Relaxed structures: C24H28N2O4

Hydrostatic pressure was applied to C24H28N2O4. The atoms and the lattice relaxed at each pressure.

C24H28N2O4 (C2/c), relaxed in r2SCAN+D3(BJ):
{"group": "C2/c", "cell": {"a": 25.23, "b": 5.551, "c": 18.133, "beta": 124.91}, "sites": [["C", "8f", 0.0135, 0.4448, 0.585], ["C", "8f", 0.0279, 0.3625, 0.4646], ["C", "8f", 0.0416, 0.3055, 0.5514], ["C", "8f", 0.0549, 0.2141, 0.4301], ["C", "8f", 0.0798, 0.4179, 0.7509], ["C", "8f", 0.0809, 0.1017, 0.5982], ["C", "8f", 0.0926, 0.0201, 0.4775], ["C", "8f", 0.1056, 0.037, 0.0624], ["C", "8f", 0.1761, 0.2327, 0.3825], ["C", "8f", 0.1882, 0.4086, 0.3295], ["C", "8f", 0.222, 0.2838, 0.2928], ["C", "8f", 0.226, 0.3717, 0.8844], ["H", "8f", 0.0147, 0.3445, 0.8301], ["H", "8f", 0.0442, 0.2548, 0.3646], ["H", "8f", 0.0892, 0.0525, 0.6617], ["H", "8f", 0.1111, 0.0941, 0.9486], ["H", "8f", 0.1336, 0.1961, 0.0978], ["H", "8f", 0.1411, 0.0957, 0.3383], ["H", "8f", 0.1585, 0.3233, 0.4177], ["H", "8f", 0.1954, 0.1237, 0.2548], ["H", "8f", 0.2019, 0.2821, 0.9108], ["H", "8f", 0.2213, 0.1415, 0.4315], ["H", "8f", 0.2258, 0.4047, 0.2487], ["H", "8f", 0.2261, 0.0714, 0.0597], ["H", "8f", 0.2293, 0.2688, 0.6518], ["H", "8f", 0.2317, 0.2451, 0.8434], ["N", "8f", 0.0243, 0.3839, 0.6685], ["O", "8f", 0.0855, 0.3617, 0.8207], ["O", "8f", 0.1263, 0.483, 0.2466]]}

C24H28N2O4 (C2/c), relaxed in rVV10:
{"group": "C2/c", "cell": {"a": 25.291, "b": 5.509, "c": 18.178, "beta": 124.8}, "sites": [["C", "8f", 0.0135, 0.444, 0.5852], ["C", "8f", 0.0284, 0.3616, 0.4648], ["C", "8f", 0.0421, 0.3038, 0.5518], ["C", "8f", 0.0559, 0.212, 0.4305], ["C", "8f", 0.0802, 0.4126, 0.7517], ["C", "8f", 0.0818, 0.0981, 0.5989], ["C", "8f", 0.0941, 0.0164, 0.4782], ["C", "8f", 0.107, 0.0414, 0.0633], ["C", "8f", 0.177, 0.2329, 0.3839], ["C", "8f", 0.1896, 0.4092, 0.3307], ["C", "8f", 0.223, 0.2808, 0.2933], ["C", "8f", 0.2277, 0.3682, 0.8855], ["H", "8f", 0.015, 0.3404, 0.8296], ["H", "8f", 0.0452, 0.2528, 0.3647], ["H", "8f", 0.0901, 0.0477, 0.6626], ["H", "8f", 0.1129, 0.0988, 0.9493], ["H", "8f", 0.1356, 0.2016, 0.0992], ["H", "8f", 0.1417, 0.0937, 0.3398], ["H", "8f", 0.1591, 0.3266, 0.4187], ["H", "8f", 0.1962, 0.1178, 0.2558], ["H", "8f", 0.2037, 0.276, 0.912], ["H", "8f", 0.2221, 0.1401, 0.4336], ["H", "8f", 0.2242, 0.0742, 0.0583], ["H", "8f", 0.2265, 0.4021, 0.2484], ["H", "8f", 0.228, 0.272, 0.6515], ["H", "8f", 0.2337, 0.2404, 0.8443], ["N", "8f", 0.0242, 0.382, 0.6691], ["O", "8f", 0.0863, 0.3525, 0.8221], ["O", "8f", 0.1271, 0.4861, 0.2471]]}

C24H28N2O4 (C2/c), relaxed in r2SCAN+rVV10:
{"group": "C2/c", "cell": {"a": 25.196, "b": 5.532, "c": 18.103, "beta": 124.93}, "sites": [["C", "8f", 0.0135, 0.4445, 0.0851], ["C", "8f", 0.028, 0.362, 0.9646], ["C", "8f", 0.0416, 0.3047, 0.0515], ["C", "8f", 0.0549, 0.2131, 0.93], ["C", "8f", 0.0799, 0.4175, 0.2511], ["C", "8f", 0.0809, 0.0998, 0.0983], ["C", "8f", 0.0927, 0.0182, 0.9775], ["C", "8f", 0.1056, 0.0394, 0.5625], ["C", "8f", 0.1762, 0.2313, 0.8827], ["C", "8f", 0.1883, 0.4081, 0.8296], ["C", "8f", 0.2222, 0.2832, 0.7927], ["C", "8f", 0.2262, 0.3716, 0.3847], ["H", "8f", 0.0149, 0.3436, 0.3299], ["H", "8f", 0.0444, 0.2541, 0.8643], ["H", "8f", 0.0891, 0.0502, 0.162], ["H", "8f", 0.1112, 0.0966, 0.4485], ["H", "8f", 0.1337, 0.1994, 0.598], ["H", "8f", 0.141, 0.094, 0.8382], ["H", "8f", 0.1587, 0.3222, 0.9181], ["H", "8f", 0.1955, 0.1222, 0.7547], ["H", "8f", 0.2022, 0.2824, 0.4116], ["H", "8f", 0.2215, 0.1393, 0.9316], ["H", "8f", 0.2256, 0.071, 0.5594], ["H", "8f", 0.2258, 0.4049, 0.7484], ["H", "8f", 0.2289, 0.2692, 0.1518], ["H", "8f", 0.2318, 0.2438, 0.3437], ["N", "8f", 0.0242, 0.3832, 0.1687], ["O", "8f", 0.0858, 0.3612, 0.3212], ["O", "8f", 0.1263, 0.483, 0.7466]]}

C24H28N2O4 (C2/c), at 1 GPa, relaxed in r2SCAN+D3(BJ):
{"group": "C2/c", "cell": {"a": 24.729, "b": 5.34, "c": 17.942, "beta": 124.99}, "sites": [["C", "8f", 0.0139, 0.4466, 0.086], ["C", "8f", 0.0289, 0.3556, 0.9653], ["C", "8f", 0.043, 0.3005, 0.0532], ["C", "8f", 0.0563, 0.1988, 0.9311], ["C", "8f", 0.0816, 0.4199, 0.2533], ["C", "8f", 0.0834, 0.0906, 0.1018], ["C", "8f", 0.0951, 0.001, 0.4801], ["C", "8f", 0.1087, 0.0558, 0.5664], ["C", "8f", 0.1776, 0.2177, 0.8862], ["C", "8f", 0.1914, 0.3961, 0.8334], ["C", "8f", 0.226, 0.262, 0.7975], ["C", "8f", 0.2306, 0.3781, 0.3894], ["H", "8f", 0.0151, 0.3438, 0.3286], ["H", "8f", 0.045, 0.2369, 0.8644], ["H", "8f", 0.0918, 0.042, 0.1662], ["H", "8f", 0.1136, 0.1225, 0.4513], ["H", "8f", 0.1375, 0.22, 0.6031], ["H", "8f", 0.1411, 0.0773, 0.8415], ["H", "8f", 0.1601, 0.3158, 0.9216], ["H", "8f", 0.198, 0.0981, 0.7582], ["H", "8f", 0.2061, 0.2849, 0.4162], ["H", "8f", 0.2208, 0.0598, 0.5542], ["H", "8f", 0.2231, 0.1205, 0.936], ["H", "8f", 0.2249, 0.2963, 0.1459], ["H", "8f", 0.2314, 0.3861, 0.754], ["H", "8f", 0.237, 0.2466, 0.3487], ["N", "8f", 0.0248, 0.3862, 0.1703], ["O", "8f", 0.0877, 0.3595, 0.3239], ["O", "8f", 0.1289, 0.4764, 0.7491]]}

C24H28N2O4 (C2/c), at 1 GPa, relaxed in rVV10:
{"group": "C2/c", "cell": {"a": 24.811, "b": 5.322, "c": 18.02, "beta": 124.83}, "sites": [["C", "8f", 0.0138, 0.4468, 0.0861], ["C", "8f", 0.0293, 0.3544, 0.9655], ["C", "8f", 0.0434, 0.2995, 0.0536], ["C", "8f", 0.0571, 0.1961, 0.9316], ["C", "8f", 0.0818, 0.4159, 0.2536], ["C", "8f", 0.084, 0.0883, 0.1024], ["C", "8f", 0.0961, 0.0049, 0.4809], ["C", "8f", 0.1097, 0.0593, 0.5673], ["C", "8f", 0.1777, 0.2191, 0.8873], ["C", "8f", 0.1924, 0.3959, 0.8344], ["C", "8f", 0.2267, 0.2575, 0.7982], ["C", "8f", 0.232, 0.3763, 0.39], ["H", "8f", 0.0155, 0.3414, 0.3283], ["H", "8f", 0.0457, 0.2336, 0.8647], ["H", "8f", 0.0925, 0.0394, 0.167], ["H", "8f", 0.1148, 0.1276, 0.4522], ["H", "8f", 0.1388, 0.2241, 0.6044], ["H", "8f", 0.1409, 0.0777, 0.8427], ["H", "8f", 0.1601, 0.321, 0.9221], ["H", "8f", 0.1985, 0.0912, 0.7595], ["H", "8f", 0.2074, 0.2789, 0.4162], ["H", "8f", 0.2196, 0.0608, 0.5529], ["H", "8f", 0.223, 0.1199, 0.9376], ["H", "8f", 0.224, 0.3011, 0.1453], ["H", "8f", 0.2321, 0.3807, 0.754], ["H", "8f", 0.2392, 0.2457, 0.3494], ["N", "8f", 0.0246, 0.3862, 0.1706], ["O", "8f", 0.0881, 0.3511, 0.3246], ["O", "8f", 0.1296, 0.4787, 0.7493]]}

C24H28N2O4 (C2/c), at 1 GPa, relaxed in r2SCAN+rVV10:
{"group": "C2/c", "cell": {"a": 24.708, "b": 5.327, "c": 17.927, "beta": 124.99}, "sites": [["C", "8f", 0.0138, 0.4464, 0.086], ["C", "8f", 0.0289, 0.3551, 0.9653], ["C", "8f", 0.043, 0.2998, 0.0533], ["C", "8f", 0.0564, 0.1979, 0.931], ["C", "8f", 0.0816, 0.4197, 0.2533], ["C", "8f", 0.0834, 0.0892, 0.1019], ["C", "8f", 0.0951, 0.0027, 0.4802], ["C", "8f", 0.1088, 0.0577, 0.5665], ["C", "8f", 0.1776, 0.217, 0.8863], ["C", "8f", 0.1914, 0.3959, 0.8334], ["C", "8f", 0.2261, 0.2617, 0.7975], ["C", "8f", 0.2307, 0.3779, 0.3896], ["H", "8f", 0.0154, 0.3435, 0.3285], ["H", "8f", 0.0451, 0.2361, 0.8642], ["H", "8f", 0.0917, 0.0402, 0.1664], ["H", "8f", 0.1137, 0.1247, 0.4513], ["H", "8f", 0.1376, 0.2226, 0.6033], ["H", "8f", 0.1409, 0.0761, 0.8414], ["H", "8f", 0.1601, 0.3154, 0.9218], ["H", "8f", 0.198, 0.0971, 0.7581], ["H", "8f", 0.2063, 0.2849, 0.4166], ["H", "8f", 0.2206, 0.0597, 0.5539], ["H", "8f", 0.2232, 0.1193, 0.9361], ["H", "8f", 0.2246, 0.2966, 0.1458], ["H", "8f", 0.2314, 0.3864, 0.7538], ["H", "8f", 0.2371, 0.2455, 0.3489], ["N", "8f", 0.0247, 0.3857, 0.1704], ["O", "8f", 0.0878, 0.3593, 0.3242], ["O", "8f", 0.1289, 0.4766, 0.749]]}

C24H28N2O4 (C2/c), at 2 GPa, relaxed in r2SCAN+D3(BJ):
{"group": "C2/c", "cell": {"a": 24.386, "b": 5.212, "c": 17.8, "beta": 124.89}, "sites": [["C", "8f", 0.0139, 0.4486, 0.0866], ["C", "8f", 0.0296, 0.3504, 0.9658], ["C", "8f", 0.0438, 0.2974, 0.0545], ["C", "8f", 0.0574, 0.1875, 0.9319], ["C", "8f", 0.0825, 0.4204, 0.2544], ["C", "8f", 0.0848, 0.0836, 0.1043], ["C", "8f", 0.0965, 0.0163, 0.4821], ["C", "8f", 0.1105, 0.0686, 0.5693], ["C", "8f", 0.1782, 0.212, 0.8884], ["C", "8f", 0.1932, 0.3908, 0.8355], ["C", "8f", 0.2285, 0.2501, 0.8002], ["C", "8f", 0.2332, 0.3797, 0.3921], ["H", "8f", 0.0158, 0.3449, 0.3276], ["H", "8f", 0.0457, 0.223, 0.8643], ["H", "8f", 0.0931, 0.0359, 0.1692], ["H", "8f", 0.1151, 0.1432, 0.4534], ["H", "8f", 0.1396, 0.2361, 0.6069], ["H", "8f", 0.1408, 0.0694, 0.8436], ["H", "8f", 0.1608, 0.3157, 0.9239], ["H", "8f", 0.1996, 0.0834, 0.7604], ["H", "8f", 0.2083, 0.2832, 0.4184], ["H", "8f", 0.218, 0.0546, 0.5509], ["H", "8f", 0.2222, 0.3113, 0.1425], ["H", "8f", 0.224, 0.1113, 0.9386], ["H", "8f", 0.2348, 0.3755, 0.7568], ["H", "8f", 0.2408, 0.2462, 0.3518], ["N", "8f", 0.0247, 0.3892, 0.1714], ["O", "8f", 0.0889, 0.3565, 0.3257], ["O", "8f", 0.1305, 0.4746, 0.7502]]}

C24H28N2O4 (C2/c), at 2 GPa, relaxed in rVV10:
{"group": "C2/c", "cell": {"a": 24.49, "b": 5.208, "c": 17.889, "beta": 124.77}, "sites": [["C", "8f", 0.0138, 0.4488, 0.0866], ["C", "8f", 0.0299, 0.3495, 0.9659], ["C", "8f", 0.0441, 0.2968, 0.0547], ["C", "8f", 0.0578, 0.1854, 0.9322], ["C", "8f", 0.0826, 0.4177, 0.2546], ["C", "8f", 0.0852, 0.0821, 0.1047], ["C", "8f", 0.0972, 0.0193, 0.4826], ["C", "8f", 0.1112, 0.0712, 0.5698], ["C", "8f", 0.1783, 0.2122, 0.8891], ["C", "8f", 0.1941, 0.3893, 0.8362], ["C", "8f", 0.229, 0.2452, 0.8006], ["C", "8f", 0.2344, 0.3796, 0.3924], ["H", "8f", 0.0161, 0.3429, 0.3275], ["H", "8f", 0.0461, 0.2203, 0.8645], ["H", "8f", 0.0937, 0.0342, 0.1698], ["H", "8f", 0.1159, 0.1472, 0.454], ["H", "8f", 0.1405, 0.2392, 0.6077], ["H", "8f", 0.1406, 0.0689, 0.8445], ["H", "8f", 0.1607, 0.3192, 0.9241], ["H", "8f", 0.2001, 0.0762, 0.7615], ["H", "8f", 0.2093, 0.2796, 0.4183], ["H", "8f", 0.217, 0.0541, 0.55], ["H", "8f", 0.2214, 0.3159, 0.1422], ["H", "8f", 0.2238, 0.1098, 0.9399], ["H", "8f", 0.235, 0.3695, 0.7565], ["H", "8f", 0.2426, 0.2472, 0.3521], ["N", "8f", 0.0246, 0.3894, 0.1716], ["O", "8f", 0.0892, 0.3501, 0.3262], ["O", "8f", 0.131, 0.4753, 0.7502]]}

C24H28N2O4 (C2/c), at 2 GPa, relaxed in r2SCAN+rVV10:
{"group": "C2/c", "cell": {"a": 24.373, "b": 5.206, "c": 17.788, "beta": 124.93}, "sites": [["C", "8f", 0.0138, 0.4483, 0.5866], ["C", "8f", 0.0296, 0.3501, 0.4658], ["C", "8f", 0.0438, 0.2969, 0.5545], ["C", "8f", 0.0574, 0.1868, 0.4318], ["C", "8f", 0.0824, 0.4206, 0.7545], ["C", "8f", 0.0847, 0.0825, 0.6044], ["C", "8f", 0.0965, 0.0175, 0.9821], ["C", "8f", 0.1105, 0.07, 0.0694], ["C", "8f", 0.1783, 0.211, 0.3885], ["C", "8f", 0.1933, 0.3903, 0.3355], ["C", "8f", 0.2286, 0.2499, 0.3002], ["C", "8f", 0.2332, 0.3798, 0.8923], ["H", "8f", 0.016, 0.3447, 0.8276], ["H", "8f", 0.0457, 0.2225, 0.3642], ["H", "8f", 0.0929, 0.0345, 0.6694], ["H", "8f", 0.1151, 0.1449, 0.9534], ["H", "8f", 0.1396, 0.2381, 0.107], ["H", "8f", 0.1408, 0.068, 0.3436], ["H", "8f", 0.1609, 0.3147, 0.4241], ["H", "8f", 0.1997, 0.0828, 0.2603], ["H", "8f", 0.2083, 0.2841, 0.919], ["H", "8f", 0.2178, 0.0545, 0.0507], ["H", "8f", 0.2219, 0.3114, 0.6422], ["H", "8f", 0.2242, 0.11, 0.4387], ["H", "8f", 0.2348, 0.3759, 0.2568], ["H", "8f", 0.2405, 0.2452, 0.8519], ["N", "8f", 0.0246, 0.3888, 0.6714], ["O", "8f", 0.089, 0.3569, 0.8259], ["O", "8f", 0.1304, 0.4742, 0.2501]]}

C24H28N2O4 (C2/c), at 3 GPa, relaxed in r2SCAN+D3(BJ):
{"group": "C2/c", "cell": {"a": 24.122, "b": 5.124, "c": 17.68, "beta": 124.84}, "sites": [["C", "8f", 0.0138, 0.4501, 0.5869], ["C", "8f", 0.0302, 0.3464, 0.4662], ["C", "8f", 0.0444, 0.2952, 0.5554], ["C", "8f", 0.0582, 0.1787, 0.4326], ["C", "8f", 0.0831, 0.4211, 0.7553], ["C", "8f", 0.0857, 0.0785, 0.6063], ["C", "8f", 0.0976, 0.028, 0.9837], ["C", "8f", 0.1117, 0.0782, 0.0716], ["C", "8f", 0.1788, 0.2078, 0.39], ["C", "8f", 0.1946, 0.387, 0.3369], ["C", "8f", 0.2304, 0.2422, 0.3021], ["C", "8f", 0.2351, 0.3807, 0.894], ["H", "8f", 0.0165, 0.346, 0.8269], ["H", "8f", 0.0463, 0.2122, 0.3644], ["H", "8f", 0.0938, 0.0316, 0.6715], ["H", "8f", 0.1161, 0.1593, 0.9552], ["H", "8f", 0.1407, 0.0635, 0.3452], ["H", "8f", 0.141, 0.2482, 0.1098], ["H", "8f", 0.1614, 0.3154, 0.4256], ["H", "8f", 0.201, 0.0734, 0.262], ["H", "8f", 0.2096, 0.2827, 0.9203], ["H", "8f", 0.2161, 0.0511, 0.0485], ["H", "8f", 0.22, 0.3208, 0.6399], ["H", "8f", 0.2248, 0.105, 0.4406], ["H", "8f", 0.2372, 0.3686, 0.2588], ["H", "8f", 0.2432, 0.2454, 0.854], ["N", "8f", 0.0245, 0.392, 0.6721], ["O", "8f", 0.0898, 0.3546, 0.8271], ["O", "8f", 0.1316, 0.473, 0.2509]]}

C24H28N2O4 (C2/c), at 3 GPa, relaxed in rVV10:
{"group": "C2/c", "cell": {"a": 24.214, "b": 5.125, "c": 17.77, "beta": 124.66}, "sites": [["C", "8f", 0.0138, 0.4513, 0.0869], ["C", "8f", 0.0304, 0.3449, 0.9665], ["C", "8f", 0.0446, 0.2949, 0.0558], ["C", "8f", 0.0586, 0.1755, 0.9331], ["C", "8f", 0.0832, 0.4181, 0.2553], ["C", "8f", 0.086, 0.0776, 0.107], ["C", "8f", 0.0981, 0.032, 0.4845], ["C", "8f", 0.1122, 0.0809, 0.5724], ["C", "8f", 0.1786, 0.2098, 0.8907], ["C", "8f", 0.1955, 0.3862, 0.8377], ["C", "8f", 0.2309, 0.2373, 0.8028], ["C", "8f", 0.2363, 0.3802, 0.3943], ["H", "8f", 0.0168, 0.3445, 0.3268], ["H", "8f", 0.0466, 0.2075, 0.8647], ["H", "8f", 0.0943, 0.0311, 0.1724], ["H", "8f", 0.1167, 0.1648, 0.4561], ["H", "8f", 0.1402, 0.0655, 0.846], ["H", "8f", 0.1416, 0.2513, 0.611], ["H", "8f", 0.1612, 0.3212, 0.9258], ["H", "8f", 0.2015, 0.0664, 0.7635], ["H", "8f", 0.2106, 0.2774, 0.4196], ["H", "8f", 0.2152, 0.0509, 0.5475], ["H", "8f", 0.2192, 0.3256, 0.1393], ["H", "8f", 0.2242, 0.1047, 0.9417], ["H", "8f", 0.2378, 0.362, 0.7588], ["H", "8f", 0.2455, 0.2472, 0.3545], ["N", "8f", 0.0243, 0.394, 0.1723], ["O", "8f", 0.0901, 0.3465, 0.3272], ["O", "8f", 0.1322, 0.4744, 0.7509]]}

C24H28N2O4 (C2/c), at 3 GPa, relaxed in r2SCAN+rVV10:
{"group": "C2/c", "cell": {"a": 24.107, "b": 5.118, "c": 17.673, "beta": 124.86}, "sites": [["C", "8f", 0.0138, 0.4501, 0.5869], ["C", "8f", 0.0302, 0.346, 0.4663], ["C", "8f", 0.0444, 0.2947, 0.5555], ["C", "8f", 0.0582, 0.1777, 0.4326], ["C", "8f", 0.083, 0.4212, 0.7552], ["C", "8f", 0.0856, 0.0776, 0.6065], ["C", "8f", 0.0975, 0.0295, 0.9838], ["C", "8f", 0.1117, 0.0796, 0.0718], ["C", "8f", 0.1787, 0.2072, 0.39], ["C", "8f", 0.1946, 0.3868, 0.337], ["C", "8f", 0.2305, 0.2418, 0.3022], ["C", "8f", 0.2352, 0.3808, 0.8942], ["H", "8f", 0.0167, 0.3462, 0.8269], ["H", "8f", 0.0462, 0.211, 0.3643], ["H", "8f", 0.0937, 0.0305, 0.6718], ["H", "8f", 0.1161, 0.1615, 0.9553], ["H", "8f", 0.1406, 0.0626, 0.345], ["H", "8f", 0.1409, 0.2502, 0.1101], ["H", "8f", 0.1614, 0.315, 0.4257], ["H", "8f", 0.201, 0.0726, 0.262], ["H", "8f", 0.2097, 0.2831, 0.9206], ["H", "8f", 0.2158, 0.0506, 0.0482], ["H", "8f", 0.2197, 0.3213, 0.6397], ["H", "8f", 0.2248, 0.104, 0.4406], ["H", "8f", 0.2373, 0.3686, 0.2587], ["H", "8f", 0.2433, 0.2448, 0.8542], ["N", "8f", 0.0244, 0.3919, 0.6721], ["O", "8f", 0.0899, 0.3548, 0.8272], ["O", "8f", 0.1316, 0.4731, 0.2508]]}
